Cr4MoN5 (P-6m2)

Cr4MoN5 was derived from W4MoN5 (P-6m2; itself made from WN by substitution) by replacing W by Cr.

How was it computed?
PBEsol: plane-wave DFT (Quantum ESPRESSO), gave the structure
PET-OMat-S: machine-learned potential, relaxed for itself
LDA: plane-wave DFT (VASP), relaxed for itself

Computing times, on virtual CPUs of a shared server
Method | k-points | One run
PBEsol (Quantum ESPRESSO) | 14×14×3 | 3.9 min on 8 CPUs
LDA (VASP) | 14×14×3 | not given
r2SCAN (VASP) | 14×14×3 | not given
PET-OMat-S | n/a | under 1 s on 1 CPU
One run is the wall time to compute the 10-atom cell from scratch, at fixed geometry with those k-points, plus any analysis of its bands, orbitals and charges, which differs between methods.

The density of states is a broadened average over interpolated bands, and can be 20% or more from the value at the Fermi level itself. The properties listed below are for a state with no moment on Cr.

What does the calculation predict?
Property | Method and value
Formation energy (eV/atom) | PBEsol gives −0.681, PET-OMat-S gives −0.529, LDA gives −0.871
Volume per atom (Å³) | PBEsol gives 8.26, PET-OMat-S gives 8.53, LDA gives 8.16
Bulk modulus (GPa) | PET-OMat-S gives 353
Density of states at E_F (states/eV per atom) | PBEsol gives 0.68, LDA gives 0.67

It has no band gap in PBEsol, and the states at the Fermi level are mainly Cr d.

What is known of its stability?
At 0 K, PET-OMat-S finds no imaginary vibration at the zone centre.

Where are the atoms?
data_Cr4MoN5
_symmetry_space_group_name_H-M 'P-6m2'
_symmetry_Int_Tables_number 187
_cell_length_a 2.699
_cell_length_b 2.699
_cell_length_c 13.093
_cell_angle_alpha 90
_cell_angle_beta 90
_cell_angle_gamma 120
loop_
_atom_site_label
_atom_site_fract_x
_atom_site_fract_y
_atom_site_fract_z
N1 0.6667 0.3333 0.11
N2 0.6667 0.3333 0.3056
N3 0.6667 0.3333 0.5
Mo1 0 0 0
Cr1 0 0 0.2079
Cr2 0 0 0.4024